Relaxed structures: Ga3AlPAs3

In Ga3AlPAs3, one Al atom in 4 was replaced by Si, Zn or Hg. All runs used one cell of 32 atoms, in which the atoms and the lattice relaxed.

Ga3AlPAs3 (Pmm2), relaxed in r2SCAN+SOC:
{"group": "Pmm2", "cell": {"a": 3.972, "b": 7.943, "c": 5.615}, "sites": [["Al", "1d", 0.5, 0.5, 0.4867], ["As", "1a", 0, 0, 0.2508], ["As", "2h", 0.5, 0.2539, 0.7498], ["Ga", "1c", 0.5, 0, 0.5049], ["Ga", "2g", 0, 0.2559, 0.0042], ["P", "1b", 0, 0.5, 0.2498]]}

Si substituting for Al in Ga3AlPAs3 (Pmm2), 1 in 4, relaxed in r2SCAN:
{"group": "Fmm2", "cell": {"a": 15.882, "b": 15.978, "c": 11.178}, "sites": [["Al", "4a", 0, 0, 0.6324], ["Al", "8c", 0, 0.2497, 0.1308], ["As", "8d", 0.1201, 0, 0.0027], ["As", "8d", 0.1237, 0, 0.5004], ["As", "16e", 0.1226, 0.249, 0.4991], ["As", "16e", 0.2493, 0.125, 0.7505], ["Ga", "8b", 0.25, 0.25, 0.1225], ["Ga", "8d", 0.2497, 0, 0.1255], ["Ga", "16e", 0.1203, 0.1261, 0.8736], ["Ga", "16e", 0.1225, 0.1237, 0.3722], ["P", "8c", 0, 0.122, 0.2461], ["P", "8c", 0, 0.1255, 0.7487], ["Si", "4a", 0, 0, 0.1328]]}

Si substituting for Al in Ga3AlPAs3 (Pmm2), 1 in 4, relaxed in PBEsol:
{"group": "Fmm2", "cell": {"a": 15.879, "b": 15.91, "c": 11.179}, "sites": [["Al", "4a", 0, 0, 0.6325], ["Al", "8c", 0, 0.2491, 0.1307], ["As", "8d", 0.1204, 0, 0.0026], ["As", "8d", 0.1238, 0, 0.501], ["As", "16e", 0.1226, 0.2489, 0.4991], ["As", "16e", 0.2492, 0.1252, 0.7508], ["Ga", "8b", 0.25, 0.25, 0.1221], ["Ga", "8d", 0.2496, 0, 0.1255], ["Ga", "16e", 0.1203, 0.1261, 0.8733], ["Ga", "16e", 0.1225, 0.1234, 0.372], ["P", "8c", 0, 0.1211, 0.2467], ["P", "8c", 0, 0.1258, 0.749], ["Si", "4a", 0, 0, 0.1317]]}

Si substituting for Al in Ga3AlPAs3 (Pmm2), 1 in 4, relaxed in r2SCAN+SOC:
{"group": "Fmm2", "cell": {"a": 15.866, "b": 15.989, "c": 11.166}, "sites": [["Al", "4a", 0, 0, 0.6325], ["Al", "8c", 0, 0.2499, 0.1311], ["As", "8d", 0.1201, 0, 0.0027], ["As", "8d", 0.1237, 0, 0.5002], ["As", "16e", 0.1225, 0.249, 0.499], ["As", "16e", 0.2492, 0.125, 0.7504], ["Ga", "8b", 0.25, 0.25, 0.1225], ["Ga", "8d", 0.2497, 0, 0.1255], ["Ga", "16e", 0.1203, 0.1261, 0.8737], ["Ga", "16e", 0.1225, 0.1237, 0.3722], ["P", "8c", 0, 0.1221, 0.2459], ["P", "8c", 0, 0.1254, 0.7487], ["Si", "4a", 0, 0, 0.1331]]}

Si substituting for Al in Ga3AlPAs3 (Pmm2), 1 in 4, relaxed in HSE06:
{"group": "Fmm2", "cell": {"a": 15.854, "b": 15.954, "c": 11.223}, "sites": [["Al", "4a", 0, 0, 0.8825], ["Al", "8c", 0, 0.2494, 0.3816], ["As", "8d", 0.1197, 0, 0.2529], ["As", "8d", 0.1238, 0, 0.7504], ["As", "16e", 0.1222, 0.2491, 0.7492], ["As", "16e", 0.2492, 0.1251, 0.0005], ["Ga", "8b", 0.25, 0.25, 0.3726], ["Ga", "8d", 0.2494, 0, 0.3758], ["Ga", "16e", 0.1201, 0.1261, 0.1232], ["Ga", "16e", 0.1224, 0.1238, 0.6218], ["P", "8c", 0, 0.1216, 0.496], ["P", "8c", 0, 0.1256, 0.9984], ["Si", "4a", 0, 0, 0.3833]]}

Zn substituting for Al in Ga3AlPAs3 (Pmm2), 1 in 4, relaxed in r2SCAN:
{"group": "Fmm2", "cell": {"a": 15.86, "b": 15.868, "c": 11.231}, "sites": [["Al", "4a", 0, 0, 0.882], ["Al", "8c", 0, 0.2496, 0.3834], ["As", "8d", 0.1215, 0, 0.2511], ["As", "8d", 0.1227, 0, 0.7492], ["As", "16e", 0.123, 0.2495, 0.2503], ["As", "16e", 0.2496, 0.1247, 0.4994], ["Ga", "8b", 0.25, 0.25, 0.3722], ["Ga", "8d", 0.2491, 0, 0.37], ["Ga", "16e", 0.1207, 0.1256, 0.6219], ["Ga", "16e", 0.1224, 0.1237, 0.1235], ["P", "8c", 0, 0.1246, 0.0005], ["P", "8c", 0, 0.1252, 0.4996], ["Zn", "4a", 0, 0, 0.3857]]}

Zn substituting for Al in Ga3AlPAs3 (Pmm2), 1 in 4, relaxed in PBEsol:
{"group": "Fmm2", "cell": {"a": 15.828, "b": 15.839, "c": 11.213}, "sites": [["Al", "4a", 0, 0, 0.8823], ["Al", "8c", 0, 0.2495, 0.3838], ["As", "8d", 0.1208, 0, 0.2517], ["As", "8d", 0.1228, 0, 0.749], ["As", "16e", 0.123, 0.2495, 0.2501], ["As", "16e", 0.2496, 0.1246, 0.4994], ["Ga", "8b", 0.25, 0.25, 0.3722], ["Ga", "8d", 0.249, 0, 0.3698], ["Ga", "16e", 0.1206, 0.1256, 0.6218], ["Ga", "16e", 0.1224, 0.1235, 0.1235], ["P", "8c", 0, 0.1246, 0.4992], ["P", "8c", 0, 0.1247, 0.0008], ["Zn", "4a", 0, 0, 0.3861]]}

Zn substituting for Al in Ga3AlPAs3 (Pmm2), 1 in 4, relaxed in r2SCAN+SOC:
{"group": "Fmm2", "cell": {"a": 15.86, "b": 15.87, "c": 11.228}, "sites": [["Al", "4a", 0, 0, 0.882], ["Al", "8c", 0, 0.2496, 0.3835], ["As", "8d", 0.1215, 0, 0.2511], ["As", "8d", 0.1227, 0, 0.7492], ["As", "16e", 0.123, 0.2495, 0.2503], ["As", "16e", 0.2496, 0.1247, 0.4994], ["Ga", "8b", 0.25, 0.25, 0.3722], ["Ga", "8d", 0.2491, 0, 0.3701], ["Ga", "16e", 0.1207, 0.1256, 0.6219], ["Ga", "16e", 0.1224, 0.1237, 0.1235], ["P", "8c", 0, 0.1246, 0.0005], ["P", "8c", 0, 0.1252, 0.4996], ["Zn", "4a", 0, 0, 0.3856]]}

Hg substituting for Al in Ga3AlPAs3 (Pmm2), 1 in 4, relaxed in r2SCAN:
{"group": "Fmm2", "cell": {"a": 15.924, "b": 15.974, "c": 11.273}, "sites": [["Al", "4a", 0, 0, 0.882], ["Al", "8c", 0, 0.2481, 0.883], ["As", "8d", 0.1217, 0, 0.7486], ["As", "8d", 0.1281, 0, 0.2436], ["As", "16e", 0.1235, 0.2488, 0.2511], ["As", "16e", 0.249, 0.1251, 0.4981], ["Ga", "8b", 0.25, 0.25, 0.3725], ["Ga", "8d", 0.249, 0, 0.8706], ["Ga", "16e", 0.122, 0.1265, 0.6241], ["Ga", "16e", 0.1231, 0.1249, 0.1215], ["Hg", "4a", 0, 0, 0.3882], ["P", "8c", 0, 0.1236, 0.0004], ["P", "8c", 0, 0.1326, 0.5064]]}

Hg substituting for Al in Ga3AlPAs3 (Pmm2), 1 in 4, relaxed in PBEsol:
{"group": "Fmm2", "cell": {"a": 15.894, "b": 15.945, "c": 11.253}, "sites": [["Al", "4a", 0, 0, 0.8824], ["Al", "8c", 0, 0.2482, 0.8833], ["As", "8d", 0.1217, 0, 0.7484], ["As", "8d", 0.1274, 0, 0.2443], ["As", "16e", 0.1234, 0.2488, 0.251], ["As", "16e", 0.2489, 0.125, 0.4981], ["Ga", "8b", 0.25, 0.25, 0.3725], ["Ga", "8d", 0.249, 0, 0.8704], ["Ga", "16e", 0.1218, 0.1265, 0.624], ["Ga", "16e", 0.1231, 0.1248, 0.1215], ["Hg", "4a", 0, 0, 0.3881], ["P", "8c", 0, 0.1236, 0.0008], ["P", "8c", 0, 0.1318, 0.5059]]}

Hg substituting for Al in Ga3AlPAs3 (Pmm2), 1 in 4, relaxed in r2SCAN+SOC:
{"group": "Fmm2", "cell": {"a": 15.921, "b": 15.96, "c": 11.275}, "sites": [["Al", "4a", 0, 0, 0.882], ["Al", "8c", 0, 0.2483, 0.883], ["As", "8d", 0.1218, 0, 0.7487], ["As", "8d", 0.1277, 0, 0.244], ["As", "16e", 0.1234, 0.2488, 0.2511], ["As", "16e", 0.249, 0.1251, 0.4982], ["Ga", "8b", 0.25, 0.25, 0.3724], ["Ga", "8d", 0.2491, 0, 0.8705], ["Ga", "16e", 0.1219, 0.1265, 0.624], ["Ga", "16e", 0.1231, 0.1249, 0.1215], ["Hg", "4a", 0, 0, 0.388], ["P", "8c", 0, 0.1237, 0.0004], ["P", "8c", 0, 0.1321, 0.5061]]}

Hg substituting for Al in Ga3AlPAs3 (Pmm2), 1 in 4, relaxed in HSE06:
{"group": "Fmm2", "cell": {"a": 15.923, "b": 16.004, "c": 11.332}, "sites": [["Al", "4a", 0, 0, 0.8823], ["Al", "8c", 0, 0.2484, 0.8831], ["As", "8d", 0.1218, 0, 0.7487], ["As", "8d", 0.1276, 0, 0.2425], ["As", "16e", 0.1232, 0.2487, 0.2513], ["As", "16e", 0.2488, 0.1253, 0.4983], ["Ga", "8b", 0.25, 0.25, 0.3723], ["Ga", "8d", 0.2496, 0, 0.8714], ["Ga", "16e", 0.1217, 0.1268, 0.6246], ["Ga", "16e", 0.1229, 0.1252, 0.1211], ["Hg", "4a", 0, 0, 0.3886], ["P", "8c", 0, 0.1238, 0.9995], ["P", "8c", 0, 0.1325, 0.5062]]}
